Relaxed structures: BaIrAgIn2

In BaIrAgIn2, every Ir atom was replaced by Co, Rh or Pd. Each began in the structure of BaIrAgIn2, and the atoms and the lattice relaxed within its symmetry.

BaIrAgIn2 (I4mm), relaxed in PBE (CP2K):
{"group": "I4mm", "cell": {"a": 4.659, "c": 12.066}, "sites": [["Ag", "2a", 0, 0, 0.6051], ["Ba", "2a", 0, 0, 0.9987], ["In", "4b", 0, 0.5, 0.2593], ["Ir", "2a", 0, 0, 0.3776]]}

BaRhAgIn2 (I4mm), relaxed in PBE (CP2K):
{"group": "I4mm", "cell": {"a": 4.679, "c": 12.02}, "sites": [["Ag", "2a", 0, 0, 0.6057], ["Ba", "2a", 0, 0, 0.0011], ["In", "4b", 0, 0.5, 0.2591], ["Rh", "2a", 0, 0, 0.3749]]}

BaPdAgIn2 (I4mm), relaxed in PBE (CP2K):
{"group": "I4mm", "cell": {"a": 4.701, "c": 12.142}, "sites": [["Ag", "2a", 0, 0, 0.6101], ["Ba", "2a", 0, 0, 0.0006], ["In", "4b", 0, 0.5, 0.2556], ["Pd", "2a", 0, 0, 0.378]]}
